Relaxed structures: NaBi

The amount of Ge in NaBi was varied, by putting it in place of one Bi atom in cells of 32, 16 and 8 atoms. In each cell the atoms and the lattice relaxed.

NaBi (P4/mmm), relaxed in TPSS (VASP):
{"group": "P4/mmm", "cell": {"a": 3.431, "c": 4.884}, "sites": [["Bi", "1a", 0, 0, 0], ["Na", "1d", 0.5, 0.5, 0.5]]}

Ge substituting for Bi in NaBi (P4/mmm), 6.25% Ge, relaxed in PBE (VASP):
32
Lattice="0 0 -9.7525 6.918 -6.9186 4.8763 -6.8707 -6.8713 -4.8763" pbc="T T T"
Bi -3.379 -10.362 -9.76
Bi -0.005 -10.243 -9.76
Bi -0.027 -7.042 -9.76
Bi -3.334 -6.831 -9.76
Bi -3.352 -3.438 -9.76
Na 1.734 -5.153 -7.407
Na 1.731 -12.071 -7.307
Na 1.777 -8.648 -7.322
Na -1.704 -5.168 -7.323
Na -1.719 -8.606 -7.236
Na 1.722 -1.722 -7.202
Bi -0.002 -10.398 -4.884
Bi -3.732 -6.876 -4.884
Bi 3.373 -6.868 -4.884
Bi 0.171 -6.845 -4.884
Bi -3.432 -3.522 -4.884
Bi -0.042 -3.538 -4.884
Na 5.227 -5.228 -2.558
Na 1.722 -1.722 -2.566
Na 1.731 -12.071 -2.461
Na -1.719 -8.606 -2.532
Na 1.777 -8.648 -2.445
Na 5.199 -8.603 -2.431
Na -1.704 -5.168 -2.444
Na 1.734 -5.153 -2.36
Bi 3.526 -6.869 -0.007
Bi 6.846 -6.847 -0.007
Bi 3.524 -3.526 -0.007
Bi 0.005 -3.139 -0.007
Ge 0.21 -0.21 -0.007
Na 5.199 -8.603 2.416
Na 5.227 -5.228 2.544

Ge substituting for Bi in NaBi (P4/mmm), 12.5% Ge, relaxed in PBE (VASP):
16
Lattice="-6.8448 0.013 -4.8993 -0.013 6.8448 -4.8993 0.013 -6.8448 -4.8993" pbc="T T T"
Na -5.158 -1.682 -12.23
Na -5.133 1.675 -12.225
Bi -6.829 -3.7 -9.786
Bi -3.489 -3.352 -9.786
Bi -3.14 -0.011 -9.786
Ge -0.206 0.197 -9.786
Bi -6.824 3.393 -9.786
Bi -3.48 3.472 -9.786
Na -1.75 -5.09 -7.369
Na -5.158 -1.682 -7.342
Na -1.67 -1.72 -7.326
Na -5.133 1.675 -7.346
Na -1.763 1.755 -7.303
Bi -3.388 -0.029 -4.887
Bi -0.144 0.135 -4.887
Na -1.67 -1.72 -2.447

Ge substituting for Bi in NaBi (P4/mmm), 25% Ge, relaxed in PBE (VASP):
8
Lattice="-0.1307 6.9089 0 -6.9089 0.1307 0 3.5198 -3.5198 4.7496" pbc="T T T"
Na -1.673 1.682 2.133
Na -1.719 -1.661 2.361
Na 1.67 1.728 2.361
Na 1.847 -1.838 2.59
Bi 0.063 -0.054 4.736
Bi -3.419 0.388 4.736
Ge -3.236 3.245 4.736
Bi -0.379 3.428 4.736

Ge substituting for Bi in NaBi (P4/mmm), 25% Ge, relaxed in TPSS (VASP):
8
Lattice="-0.1229 6.8509 0 -6.8509 0.1229 0 3.4869 -3.4869 4.7356" pbc="T T T"
Na -1.654 1.663 2.142
Na -1.71 -1.645 2.354
Na 1.654 1.719 2.354
Na 1.833 -1.824 2.567
Bi 0.071 -0.063 4.722
Bi -3.391 0.37 4.722
Ge -3.224 3.233 4.722
Bi -0.361 3.4 4.722
